Relaxed structures: Ti2S3Se

In Ti2S3Se, every Ti atom was replaced by Ge, Zr or Hf. Each began in the structure of Ti2S3Se, and the atoms and the lattice relaxed within its symmetry.

Ge2S3Se (P3m1), held on the lattice of Ti2S3Se, relaxed in rev-vdW-DF2 (VASP):
{"group": "P3m1", "cell": {"a": 3.417, "c": 11.843}, "sites": [["Ge", "1b", "1/3", "2/3", 0.6286], ["Ge", "1c", "2/3", "1/3", 0.1162], ["S", "1a", 0, 0, 0.5097], ["S", "1a", 0, 0, 0.9979], ["S", "1c", "2/3", "1/3", 0.7469], ["Se", "1b", "1/3", "2/3", 0.2507]]}
